Computed properties of TiAuZnAl (Pmmm)

This crystal was derived from TiAuZnGa (Pmmm) by replacing Ga by Al.

Structure relaxed by r2SCAN in our DFT code. Also run on that structure: RPA@r2SCAN (VASP). Relaxed separately: the hybrid HSE06 (our DFT code) and PBEsol (our DFT code).

Computing times, on virtual CPUs of a shared Intel Xeon server
Method | k-points | One run
r2SCAN (our DFT code) | 9×9×9 | 62 s on 1 CPU
PBEsol (our DFT code) | 9×9×9 | 29 s on 1 CPU
r2SCAN+SOC (our DFT code) | 9×9×9 | 72 s on 1 CPU
HSE06 (our DFT code) | 7×7×7 | 50 s on 2 CPUs
RPA@r2SCAN (VASP) | n/a | not given
One run is the wall time to compute the 4-atom cell from scratch, at fixed geometry with those k-points, plus any analysis of its bands, orbitals and charges, which differs between methods. The RPA's time for a cell covers about twenty starts of its program, on the primitive cell and several k-meshes, which count as one run.

The RPA's numerical error is about 5 meV per atom in a crystal with a clear gap and 15 in one without, or at times three times that, so it doesn't resolve smaller differences. HSE06 tends to make a metal's bands too wide and its moments too large, so a GGA is often nearer to measurement. The density of states is a broadened average over interpolated bands, and can be 20% or more from the value at the Fermi level itself.

Property | Method and value
Formation energy (eV/atom) | r2SCAN gives −0.413, HSE06 gives −0.383, PBEsol gives −0.414, RPA@r2SCAN gives −0.374
Volume per atom (Å³) | r2SCAN gives 15.58, HSE06 gives 15.69, PBEsol gives 15.34
Bulk modulus (GPa) | HSE06 gives 130, PBEsol gives 135
Density of states at E_F (states/eV per atom) | r2SCAN gives 0.51, HSE06 gives 0.42, PBEsol gives 0.55
Shear modulus (GPa) | HSE06 gives 62, PBEsol gives 64
Debye temperature from elasticity (K) | HSE06 gives 349, PBEsol gives 354

It has no band gap in r2SCAN, and the states at the Fermi level are mainly Ti d. It has none in HSE06 either.

At 0 K, r2SCAN finds no imaginary vibration at the zone centre.

The crystal is orthorhombic (Pmmm). Its primitive cell in JSON:
{"lattice_angstrom": [[3.878, 0.0, 0.0], [0.0, 4.0058, 0.0], [0.0, 0.0, 4.0124]], "species": ["Ti", "Zn", "Al", "Au"], "fractional": [[0.0, 0.0, 0.0], [0.5, 0.0, 0.5], [0.5, 0.5, 0.0], [0.0, 0.5, 0.5]]}